Relaxed structures: Mg3Ga

In Mg3Ga, one Ga atom in 8 was replaced by Al, Sn or Hg. All runs used one cell of 32 atoms, in which the atoms and the lattice relaxed.

Mg3Ga (Pmmn), relaxed in r2SCAN:
{"group": "Pmmn", "origin": 2, "cell": {"a": 4.814, "b": 6.07, "c": 5.508}, "sites": [["Ga", "2b", 0.25, 0.75, 0.8204], ["Mg", "2a", 0.25, 0.25, 0.8593], ["Mg", "4e", 0.25, 0.0013, 0.3378]]}

Mg3Ga (Pmmn), relaxed in PBEsol:
{"group": "Pmmn", "origin": 2, "cell": {"a": 4.861, "b": 6.065, "c": 5.458}, "sites": [["Ga", "2b", 0.25, 0.75, 0.8235], ["Mg", "2a", 0.25, 0.25, 0.8558], ["Mg", "4e", 0.25, 0.0008, 0.3364]]}

Mg3Ga (Pmmn), relaxed in r2SCAN+D3(BJ)-ATM:
{"group": "Pmmn", "origin": 2, "cell": {"a": 4.786, "b": 6.034, "c": 5.471}, "sites": [["Ga", "2b", 0.25, 0.75, 0.8208], ["Mg", "2a", 0.25, 0.25, 0.8595], ["Mg", "4e", 0.25, 0.0012, 0.3377]]}

Mg3Ga (Pmmn), relaxed in HSE06:
{"group": "Pmmn", "origin": 2, "cell": {"a": 4.841, "b": 6.114, "c": 5.543}, "sites": [["Ga", "2b", 0.25, 0.75, 0.8198], ["Mg", "2a", 0.25, 0.25, 0.8583], ["Mg", "4e", 0.25, 0.0008, 0.337]]}

Al substituting for Ga in Mg3Ga (Pmmn), 1 in 8, relaxed in r2SCAN:
{"group": "Imm2", "cell": {"a": 9.674, "b": 12.159, "c": 10.983}, "sites": [["Al", "2a", 0, 0, 0.1606], ["Ga", "2a", 0, 0, 0.66], ["Ga", "2b", 0, 0.5, 0.1603], ["Ga", "2b", 0, 0.5, 0.6598], ["Ga", "8e", 0.25, 0.2497, 0.8399], ["Mg", "4c", 0.2485, 0.5, 0.8209], ["Mg", "4c", 0.2497, 0, 0.8212], ["Mg", "4d", 0, 0.1252, 0.4172], ["Mg", "4d", 0, 0.1259, 0.9192], ["Mg", "4d", 0, 0.2494, 0.6793], ["Mg", "4d", 0, 0.2513, 0.1789], ["Mg", "4d", 0, 0.3744, 0.419], ["Mg", "4d", 0, 0.3744, 0.9187], ["Mg", "8e", 0.2492, 0.3753, 0.5817], ["Mg", "8e", 0.2494, 0.1241, 0.581]]}

Al substituting for Ga in Mg3Ga (Pmmn), 1 in 8, relaxed in PBEsol:
{"group": "Imm2", "cell": {"a": 9.753, "b": 12.144, "c": 10.898}, "sites": [["Al", "2a", 0, 0, 0.1616], ["Ga", "2a", 0, 0, 0.6619], ["Ga", "2b", 0, 0.5, 0.1617], ["Ga", "2b", 0, 0.5, 0.6616], ["Ga", "8e", 0.2499, 0.2496, 0.8384], ["Mg", "4c", 0.2489, 0.5, 0.8225], ["Mg", "4c", 0.2499, 0, 0.8227], ["Mg", "4d", 0, 0.1252, 0.4172], ["Mg", "4d", 0, 0.1256, 0.9179], ["Mg", "4d", 0, 0.2497, 0.6776], ["Mg", "4d", 0, 0.2513, 0.1774], ["Mg", "4d", 0, 0.3747, 0.4183], ["Mg", "4d", 0, 0.3747, 0.9179], ["Mg", "8e", 0.2493, 0.375, 0.5822], ["Mg", "8e", 0.2495, 0.1244, 0.5818]]}

Al substituting for Ga in Mg3Ga (Pmmn), 1 in 8, relaxed in r2SCAN+D3(BJ)-ATM:
{"group": "Imm2", "cell": {"a": 9.612, "b": 12.091, "c": 10.911}, "sites": [["Al", "2a", 0, 0, 0.1608], ["Ga", "2a", 0, 0, 0.6601], ["Ga", "2b", 0, 0.5, 0.1603], ["Ga", "2b", 0, 0.5, 0.6602], ["Ga", "8e", 0.2499, 0.2496, 0.8397], ["Mg", "4c", 0.2485, 0.5, 0.8209], ["Mg", "4c", 0.2496, 0, 0.821], ["Mg", "4d", 0, 0.1252, 0.4173], ["Mg", "4d", 0, 0.1258, 0.9193], ["Mg", "4d", 0, 0.2493, 0.6795], ["Mg", "4d", 0, 0.2513, 0.179], ["Mg", "4d", 0, 0.3745, 0.9187], ["Mg", "4d", 0, 0.3745, 0.4189], ["Mg", "8e", 0.2491, 0.3752, 0.5817], ["Mg", "8e", 0.2495, 0.1242, 0.581]]}

Al substituting for Ga in Mg3Ga (Pmmn), 1 in 8, relaxed in HSE06:
{"group": "Imm2", "cell": {"a": 9.742, "b": 12.236, "c": 11.038}, "sites": [["Al", "2a", 0, 0, 0.1602], ["Ga", "2a", 0, 0, 0.6596], ["Ga", "2b", 0, 0.5, 0.1596], ["Ga", "2b", 0, 0.5, 0.6597], ["Ga", "8e", 0.2499, 0.2495, 0.8404], ["Mg", "4c", 0.249, 0.5, 0.8214], ["Mg", "4c", 0.2496, 0, 0.8214], ["Mg", "4d", 0, 0.1251, 0.417], ["Mg", "4d", 0, 0.1255, 0.9189], ["Mg", "4d", 0, 0.2492, 0.6788], ["Mg", "4d", 0, 0.2512, 0.1784], ["Mg", "4d", 0, 0.3747, 0.4187], ["Mg", "4d", 0, 0.3747, 0.9181], ["Mg", "8e", 0.2494, 0.3751, 0.5822], ["Mg", "8e", 0.2495, 0.1244, 0.5813]]}

Sn substituting for Ga in Mg3Ga (Pmmn), 1 in 8, relaxed in r2SCAN:
{"group": "Imm2", "cell": {"a": 9.672, "b": 12.195, "c": 11.098}, "sites": [["Ga", "2a", 0, 0, 0.6605], ["Ga", "2b", 0, 0.5, 0.1607], ["Ga", "2b", 0, 0.5, 0.6576], ["Ga", "8e", 0.2497, 0.2504, 0.84], ["Mg", "4c", 0.2425, 0.5, 0.8231], ["Mg", "4c", 0.2495, 0.5, 0.3201], ["Mg", "4d", 0, 0.1266, 0.9136], ["Mg", "4d", 0, 0.1272, 0.421], ["Mg", "4d", 0, 0.2517, 0.6803], ["Mg", "4d", 0, 0.2555, 0.18], ["Mg", "4d", 0, 0.3729, 0.9226], ["Mg", "4d", 0, 0.3746, 0.4176], ["Mg", "8e", 0.2462, 0.3733, 0.5785], ["Mg", "8e", 0.2486, 0.1236, 0.582], ["Sn", "2a", 0, 0, 0.1625]]}

Sn substituting for Ga in Mg3Ga (Pmmn), 1 in 8, relaxed in PBEsol:
{"group": "Imm2", "cell": {"a": 9.791, "b": 12.157, "c": 10.982}, "sites": [["Ga", "2a", 0, 0, 0.6617], ["Ga", "2b", 0, 0.5, 0.1622], ["Ga", "2b", 0, 0.5, 0.6594], ["Ga", "8e", 0.2496, 0.2503, 0.8388], ["Mg", "4c", 0.2435, 0.5, 0.8246], ["Mg", "4c", 0.2494, 0.5, 0.3221], ["Mg", "4d", 0, 0.1265, 0.9131], ["Mg", "4d", 0, 0.1269, 0.4207], ["Mg", "4d", 0, 0.2514, 0.6782], ["Mg", "4d", 0, 0.2551, 0.1782], ["Mg", "4d", 0, 0.3736, 0.921], ["Mg", "4d", 0, 0.375, 0.4173], ["Mg", "8e", 0.2461, 0.3731, 0.5796], ["Mg", "8e", 0.249, 0.1239, 0.5825], ["Sn", "2a", 0, 0, 0.1626]]}

Sn substituting for Ga in Mg3Ga (Pmmn), 1 in 8, relaxed in r2SCAN+D3(BJ)-ATM:
{"group": "Imm2", "cell": {"a": 9.632, "b": 12.126, "c": 11.002}, "sites": [["Ga", "2a", 0, 0, 0.6609], ["Ga", "2b", 0, 0.5, 0.1609], ["Ga", "2b", 0, 0.5, 0.6582], ["Ga", "8e", 0.2498, 0.2505, 0.8398], ["Mg", "4c", 0.2427, 0.5, 0.8232], ["Mg", "4c", 0.2492, 0.5, 0.3204], ["Mg", "4d", 0, 0.1266, 0.9134], ["Mg", "4d", 0, 0.127, 0.4212], ["Mg", "4d", 0, 0.2519, 0.68], ["Mg", "4d", 0, 0.2554, 0.1797], ["Mg", "4d", 0, 0.373, 0.9224], ["Mg", "4d", 0, 0.3747, 0.4176], ["Mg", "8e", 0.2462, 0.3732, 0.5786], ["Mg", "8e", 0.2486, 0.1236, 0.5822], ["Sn", "2a", 0, 0, 0.1622]]}

Sn substituting for Ga in Mg3Ga (Pmmn), 1 in 8, relaxed in HSE06:
{"group": "Imm2", "cell": {"a": 9.709, "b": 12.264, "c": 11.196}, "sites": [["Ga", "2a", 0, 0, 0.6598], ["Ga", "2b", 0, 0.5, 0.1603], ["Ga", "2b", 0, 0.5, 0.657], ["Ga", "8e", 0.2496, 0.2503, 0.8408], ["Mg", "4c", 0.2426, 0.5, 0.8235], ["Mg", "4c", 0.2495, 0.5, 0.3203], ["Mg", "4d", 0, 0.1262, 0.9134], ["Mg", "4d", 0, 0.1268, 0.4203], ["Mg", "4d", 0, 0.2513, 0.6801], ["Mg", "4d", 0, 0.2552, 0.1799], ["Mg", "4d", 0, 0.373, 0.9223], ["Mg", "4d", 0, 0.3748, 0.4173], ["Mg", "8e", 0.2461, 0.373, 0.579], ["Mg", "8e", 0.2487, 0.1237, 0.5821], ["Sn", "2a", 0, 0, 0.1616]]}

Hg substituting for Ga in Mg3Ga (Pmmn), 1 in 8, relaxed in r2SCAN:
{"group": "Imm2", "cell": {"a": 9.673, "b": 12.164, "c": 10.986}, "sites": [["Ga", "2a", 0, 0, 0.6606], ["Ga", "2b", 0, 0.5, 0.1603], ["Ga", "2b", 0, 0.5, 0.661], ["Ga", "8e", 0.2498, 0.2493, 0.8398], ["Hg", "2a", 0, 0, 0.1624], ["Mg", "4c", 0.2492, 0.5, 0.8207], ["Mg", "4c", 0.2498, 0, 0.8206], ["Mg", "4d", 0, 0.126, 0.4183], ["Mg", "4d", 0, 0.126, 0.9189], ["Mg", "4d", 0, 0.2491, 0.6794], ["Mg", "4d", 0, 0.2514, 0.1796], ["Mg", "4d", 0, 0.3746, 0.9179], ["Mg", "4d", 0, 0.3749, 0.4189], ["Mg", "8e", 0.2485, 0.3752, 0.5815], ["Mg", "8e", 0.2498, 0.1243, 0.5806]]}

Hg substituting for Ga in Mg3Ga (Pmmn), 1 in 8, relaxed in PBEsol:
{"group": "Imm2", "cell": {"a": 9.759, "b": 12.162, "c": 10.884}, "sites": [["Ga", "2a", 0, 0, 0.6627], ["Ga", "2b", 0, 0.5, 0.1624], ["Ga", "2b", 0, 0.5, 0.6629], ["Ga", "8e", 0.2497, 0.2492, 0.838], ["Hg", "2a", 0, 0, 0.1634], ["Mg", "4c", 0.2494, 0.5, 0.8227], ["Mg", "4c", 0.2498, 0.5, 0.3225], ["Mg", "4d", 0, 0.1257, 0.9176], ["Mg", "4d", 0, 0.1259, 0.4177], ["Mg", "4d", 0, 0.2495, 0.6773], ["Mg", "4d", 0, 0.2515, 0.1778], ["Mg", "4d", 0, 0.3746, 0.9172], ["Mg", "4d", 0, 0.375, 0.4185], ["Mg", "8e", 0.2489, 0.3748, 0.5822], ["Mg", "8e", 0.2497, 0.1246, 0.5814]]}

Hg substituting for Ga in Mg3Ga (Pmmn), 1 in 8, relaxed in r2SCAN+D3(BJ)-ATM:
{"group": "Imm2", "cell": {"a": 9.616, "b": 12.096, "c": 10.906}, "sites": [["Ga", "2a", 0, 0, 0.6608], ["Ga", "2b", 0, 0.5, 0.1604], ["Ga", "2b", 0, 0.5, 0.6615], ["Ga", "8e", 0.2498, 0.2493, 0.8397], ["Hg", "2a", 0, 0, 0.162], ["Mg", "4c", 0.2492, 0.5, 0.8206], ["Mg", "4c", 0.2499, 0.5, 0.3205], ["Mg", "4d", 0, 0.1259, 0.4183], ["Mg", "4d", 0, 0.126, 0.9188], ["Mg", "4d", 0, 0.2493, 0.6793], ["Mg", "4d", 0, 0.2515, 0.1796], ["Mg", "4d", 0, 0.3746, 0.918], ["Mg", "4d", 0, 0.3749, 0.419], ["Mg", "8e", 0.2486, 0.375, 0.5815], ["Mg", "8e", 0.2498, 0.1244, 0.5806]]}

Hg substituting for Ga in Mg3Ga (Pmmn), 1 in 8, relaxed in HSE06:
{"group": "Imm2", "cell": {"a": 9.721, "b": 12.254, "c": 11.057}, "sites": [["Ga", "2a", 0, 0, 0.6598], ["Ga", "2b", 0, 0.5, 0.1597], ["Ga", "2b", 0, 0.5, 0.6604], ["Ga", "8e", 0.2499, 0.2493, 0.8405], ["Hg", "2a", 0, 0, 0.1614], ["Mg", "4c", 0.2493, 0.5, 0.8211], ["Mg", "4c", 0.25, 0, 0.8211], ["Mg", "4d", 0, 0.1258, 0.9182], ["Mg", "4d", 0, 0.1258, 0.4178], ["Mg", "4d", 0, 0.2493, 0.6788], ["Mg", "4d", 0, 0.2515, 0.1793], ["Mg", "4d", 0, 0.3748, 0.9175], ["Mg", "4d", 0, 0.3751, 0.4186], ["Mg", "8e", 0.2486, 0.375, 0.582], ["Mg", "8e", 0.2496, 0.1245, 0.581]]}
